Relaxed structures: Mo3Pt

In Mo3Pt, every Pt atom was replaced by Cu or Rh. Each began in the structure of Mo3Pt, and the atoms and the lattice relaxed within its symmetry.

Mo3Cu (Pm-3n), held on the lattice of Mo3Pt, relaxed in r2SCAN (VASP):
{"group": "Pm-3n", "cell": {"a": 4.99}, "sites": [["Cu", "2a", 0, 0, 0], ["Mo", "6c", 0, 0.5, 0.25]]}

Mo3Cu (Pm-3n), held on the lattice of Mo3Pt, relaxed in PBEsol (VASP):
{"group": "Pm-3n", "cell": {"a": 4.958}, "sites": [["Cu", "2a", 0, 0, 0], ["Mo", "6c", 0, 0.5, 0.25]]}
